ScAlP2 (R3m)

This crystal was derived from ScAlSb2 (R3m; itself made from AlN by substitution) by replacing Sb by P.

How was it computed?
We optimised the atoms and lattice with plane-wave PBE in GPAW, keeping the symmetry. We then ran rSCAN (VASP) and PBEsol (VASP) on the result. For comparison we relaxed it with the machine-learned potential PET-OMat-S.

Computing times, on virtual CPUs of a shared server
Method | k-points | One run
PBE (GPAW) | 8×8×8 | 86 s on 2 CPUs
PBEsol (VASP) | 8×8×8 | not given
rSCAN (VASP) | 8×8×8 | not given
PET-OMat-S | n/a | under 1 s on 1 CPU
One run is the wall time to compute the 4-atom cell from scratch, at fixed geometry with those k-points, plus any analysis of its bands, orbitals and charges, which differs between methods.

The formation energy's elemental references include orthorhombic P.

Where are the atoms?
The crystal is trigonal (R3m). Its primitive cell in extended XYZ format, in Å:
4
Lattice="1.9963 3.4577 0 1.9963 -3.4577 0 -1.9963 -1.1526 -6.7921" pbc="T T T"
Al 1.996 -1.153 -6.779
Sc 1.996 1.153 -3.363
P 1.996 1.153 -0.755
P 1.996 -1.153 -4.386

Sc has 4 P at 2.52 to 2.61 Å; Al has 4 P at 2.39 to 2.43 Å.

What does the calculation predict?
Property | Method and value
Band gap (eV) | PBE gives 1.55, rSCAN gives 1.82, PBEsol gives 1.46
Formation energy (eV/atom) | PBE gives −0.757, PET-OMat-S gives −0.736
Volume per atom (Å³) | PBE gives 23.44, PET-OMat-S gives 23.45
Bulk modulus (GPa) | PET-OMat-S gives 67
Harmonic-mean hole mass (m_e) | PBEsol gives 0.57

In PBE the gap is indirect; the valence edge is mainly P p.

What is known of its stability?
At 0 K, PET-OMat-S finds no imaginary vibration in a supercell of 16 atoms.